Relaxed structures: HfZr5N6

One point defect at a time was put into HfZr5N6: Hf vacancy; Zr-on-Hf antisite. The perfect cell has 48 atoms. Its lattice was held, and the atoms relaxed.

A neutral Hf vacancy in HfZr5N6 (P-6m2), 48-atom cell, relaxed in r2SCAN:
{"group": "P-6m2", "cell": {"a": 6.356, "c": 16.44}, "sites": [["Hf", "3j", 0.5058, 0.0116, 0], ["N", "2h", "1/3", "2/3", 0.0799], ["N", "2h", "1/3", "2/3", 0.2485], ["N", "2h", "1/3", "2/3", 0.4163], ["N", "6n", 0.3312, 0.1656, 0.2502], ["N", "6n", 0.3339, 0.167, 0.4164], ["N", "6n", 0.3523, 0.1762, 0.0847], ["Zr", "1f", "2/3", "1/3", 0.5], ["Zr", "2g", 0, 0, 0.3325], ["Zr", "2i", "2/3", "1/3", 0.1688], ["Zr", "3k", 0.1663, 0.3326, 0.5], ["Zr", "6n", 0.001, 0.5005, 0.3315], ["Zr", "6n", 0.1637, 0.3274, 0.1635]]}

A neutral Hf vacancy in HfZr5N6 (P-6m2), 48-atom cell, relaxed in PBEsol:
{"group": "P-6m2", "cell": {"a": 6.312, "c": 16.306}, "sites": [["Hf", "3j", 0.5053, 0.0105, 0], ["N", "2h", "1/3", "2/3", 0.0803], ["N", "2h", "1/3", "2/3", 0.2485], ["N", "2h", "1/3", "2/3", 0.4163], ["N", "6n", 0.3307, 0.1654, 0.2502], ["N", "6n", 0.3338, 0.1669, 0.4164], ["N", "6n", 0.3504, 0.1752, 0.0848], ["Zr", "1f", "2/3", "1/3", 0.5], ["Zr", "2g", 0, 0, 0.3325], ["Zr", "2i", "2/3", "1/3", 0.169], ["Zr", "3k", 0.1665, 0.3329, 0.5], ["Zr", "6n", 0.0009, 0.5004, 0.3317], ["Zr", "6n", 0.1643, 0.3285, 0.1635]]}

A neutral Zr-on-Hf antisite in HfZr5N6 (P-6m2), 48-atom cell, relaxed in r2SCAN:
{"group": "P-6m2", "cell": {"a": 6.356, "c": 16.44}, "sites": [["Hf", "3j", 0.5001, 0.0002, 0], ["N", "2h", "1/3", "2/3", 0.0816], ["N", "2h", "1/3", "2/3", 0.2493], ["N", "2h", "1/3", "2/3", 0.4165], ["N", "6n", 0.333, 0.1665, 0.2495], ["N", "6n", 0.3334, 0.1667, 0.4165], ["N", "6n", 0.337, 0.1685, 0.082], ["Zr", "1a", 0, 0, 0], ["Zr", "1f", "2/3", "1/3", 0.5], ["Zr", "2g", 0, 0, 0.3331], ["Zr", "2i", "2/3", "1/3", 0.1664], ["Zr", "3k", 0.1667, 0.3333, 0.5], ["Zr", "6n", 0.0001, 0.5, 0.333], ["Zr", "6n", 0.1666, 0.3332, 0.1661]]}

A neutral Zr-on-Hf antisite in HfZr5N6 (P-6m2), 48-atom cell, relaxed in PBEsol:
{"group": "P-6m2", "cell": {"a": 6.312, "c": 16.306}, "sites": [["Hf", "3j", 0.1668, 0.3336, 0], ["N", "2g", 0, 0, 0.0819], ["N", "2g", 0, 0, 0.2493], ["N", "2g", 0, 0, 0.4165], ["N", "6n", 0, 0.5, 0.4165], ["N", "6n", 0.0029, 0.5015, 0.0823], ["N", "6n", 0.5002, 0.0003, 0.2495], ["Zr", "1d", "1/3", "2/3", 0.5], ["Zr", "1e", "2/3", "1/3", 0], ["Zr", "2h", "1/3", "2/3", 0.1665], ["Zr", "2i", "2/3", "1/3", 0.3332], ["Zr", "3k", 0.3333, 0.1667, 0.5], ["Zr", "6n", 0.1666, 0.3333, 0.3331], ["Zr", "6n", 0.3334, 0.1667, 0.1661]]}
